Relaxed structures: KRhSe2

Films of KRhSe2 were cut with (10-10) or (11-20) faces. Each has the bulk's composition, and bare surfaces. Indices refer to the conventional cell of the ordered crystal (P-3m1). The in-plane lattice was held at the bulk's, and all atoms relaxed.

KRhSe2 (P-3m1), relaxed in r2SCAN+rVV10:
{"group": "P-3m1", "cell": {"a": 3.814, "c": 7.215}, "sites": [["K", "1a", 0, 0, 0], ["Rh", "1b", 0, 0, 0.5], ["Se", "2d", "1/3", "2/3", 0.3291]]}

The (10-10) surface of KRhSe2 (P-3m1), 9.9 Å film, relaxed in r2SCAN+rVV10:
12
Lattice="3.8136 0 0 0 7.2151 0 0 0 21.8221" pbc="T T F"
Se 0 2.348 6.697
K 1.907 7.062 7.1
Rh 1.907 3.496 7.748
Se 0 4.872 8.697
Se 1.907 2.383 9.855
K 0 0 10.911
Rh 0 3.608 10.911
Se 1.907 4.832 11.967
Se 0 2.343 13.125
Rh 1.907 3.719 14.074
K 1.907 0.154 14.722
Se 0 4.867 15.125

The (11-20) surface of KRhSe2 (P-3m1), 9.6 Å film, relaxed in HSE06:
20
Lattice="7.28 0 0 0 6.6095 0 0 0 20.6401" pbc="T T F"
K 0 3.305 5.898
Se 4.862 1.227 6.553
Se 2.418 5.383 6.553
Rh 3.64 3.305 6.785
K 0 0 8.189
Rh 3.64 0 8.436
Se 2.449 2.154 8.455
Se 4.831 4.455 8.455
Se 4.894 1.095 10.32
K 0 3.305 10.32
Rh 3.64 3.305 10.32
Se 2.386 5.515 10.32
Rh 3.64 0 12.204
Se 2.449 2.154 12.185
Se 4.831 4.455 12.185
K 0 0 12.451
Rh 3.64 3.305 13.855
Se 4.862 1.227 14.087
Se 2.418 5.383 14.087
K 0 3.305 14.742

The (11-20) surface of KRhSe2 (P-3m1), 9.6 Å film, relaxed in PBEsol:
20
Lattice="7.1416 0 0 0 6.6166 0 0 0 20.6401" pbc="T T F"
K 0 3.308 5.943
Se 4.72 1.214 6.528
Se 2.422 5.403 6.528
Rh 3.571 3.308 6.787
K 0 0 8.177
Rh 3.571 0 8.438
Se 2.393 2.146 8.463
Se 4.748 4.47 8.463
Se 4.807 1.099 10.32
K 0 3.308 10.32
Rh 3.571 3.308 10.32
Se 2.334 5.518 10.32
Rh 3.571 0 12.202
Se 2.393 2.146 12.177
Se 4.748 4.47 12.177
K 0 0 12.463
Rh 3.571 3.308 13.853
Se 4.72 1.214 14.112
Se 2.422 5.403 14.112
K 0 3.308 14.697

The (11-20) surface of KRhSe2 (P-3m1), 9.6 Å film, relaxed in r2SCAN:
20
Lattice="7.2612 0 0 0 6.6383 0 0 0 20.6401" pbc="T T F"
K 0 3.319 5.888
Se 4.85 1.234 6.528
Se 2.411 5.404 6.528
Rh 3.631 3.319 6.781
K 0 0 8.189
Rh 3.631 0 8.426
Se 2.422 2.158 8.449
Se 4.84 4.481 8.449
Se 4.901 1.1 10.32
K 0 3.319 10.32
Rh 3.631 3.319 10.32
Se 2.36 5.539 10.32
Rh 3.631 0 12.214
Se 2.422 2.158 12.191
Se 4.84 4.481 12.191
K 0 0 12.451
Rh 3.631 3.319 13.859
Se 4.85 1.234 14.112
Se 2.411 5.404 14.112
K 0 3.319 14.752

The (11-20) surface of KRhSe2 (P-3m1), 9.6 Å film, relaxed in r2SCAN+rVV10:
20
Lattice="7.2151 0 0 0 6.6054 0 0 0 20.6401" pbc="T T F"
K 0 3.303 5.914
Se 4.827 1.22 6.54
Se 2.388 5.386 6.54
Rh 3.608 3.303 6.784
K 0 0 8.212
Rh 3.608 0 8.432
Se 2.395 2.151 8.454
Se 4.82 4.455 8.454
Se 4.88 1.094 10.32
K 0 3.303 10.32
Rh 3.608 3.303 10.32
Se 2.336 5.511 10.32
Rh 3.608 0 12.208
Se 2.395 2.151 12.186
Se 4.82 4.455 12.186
K 0 0 12.428
Rh 3.608 3.303 13.856
Se 4.827 1.22 14.1
Se 2.388 5.386 14.1
K 0 3.303 14.726
